Crystal record: Ba2TiS2Se2 (I4/mmm)

This crystal was derived from Ba2HfS2Se2 (I4/mmm) by replacing Hf by Ti.

How was it computed?
r2SCAN: meta-GGA DFT (VASP), gave the structure
HSE06: hybrid DFT (VASP), at the r2SCAN geometry
PBEsol: plane-wave DFT (VASP), relaxed for itself
PET-OMat-S: machine-learned potential, relaxed for itself

Computing times, on virtual CPUs of a shared Intel Xeon server
Method | k-points | One run
r2SCAN (VASP) | 7×7×7 | 3.5 min on 2 CPUs
PBEsol (VASP) | 7×7×7 | 3 min on 1 CPU
r2SCAN+rVV10 (VASP) | 7×7×7 | 10 min on 1 CPU
HSE06 (VASP) | 4×4×4 | 6.4 min on 16 CPUs
PET-OMat-S | n/a | under 1 s on 1 CPU
One run is the wall time to compute the 7-atom cell from scratch, at fixed geometry with those k-points, plus any analysis of its bands, orbitals and charges, which differs between methods.

The formation energy's elemental references include the S8 molecule. The density of states is a broadened average over interpolated bands, and can be 20% or more from the value at the Fermi level itself.

Where are the atoms?
The crystal is tetragonal, I4/mmm (No. 139), with a = 4.805 Å, c = 16.345 Å. Its sites are S 4c (0, 1/2, 0); Se 4e (0, 0, 0.1609); Ba 4e (0, 0, 0.3617); Ti 2a (0, 0, 0).

What is known of its stability?
At 0 K, PET-OMat-S finds it unstable, with imaginary vibration at the zone centre (down to 106i cm⁻¹).

What does the calculation predict?
Band gap (eV): r2SCAN gives 0.11, HSE06 gives 0.51, PBEsol gives 0.00
Formation energy (eV/atom): r2SCAN gives −2.061, PBEsol gives −1.825, PET-OMat-S gives −1.752
Volume per atom (Å³): r2SCAN gives 26.95, PBEsol gives 25.78, PET-OMat-S gives 27.37
Bulk modulus (GPa): PBEsol gives 58, PET-OMat-S gives 51
Density of states at E_F (states/eV per atom): PBEsol gives 0.18
Shear modulus (GPa): PBEsol gives 29, PET-OMat-S gives 25
Debye temperature from elasticity (K): PBEsol gives 269, PET-OMat-S gives 254

The r2SCAN gap is so narrow that the bands may be crossed or inverted.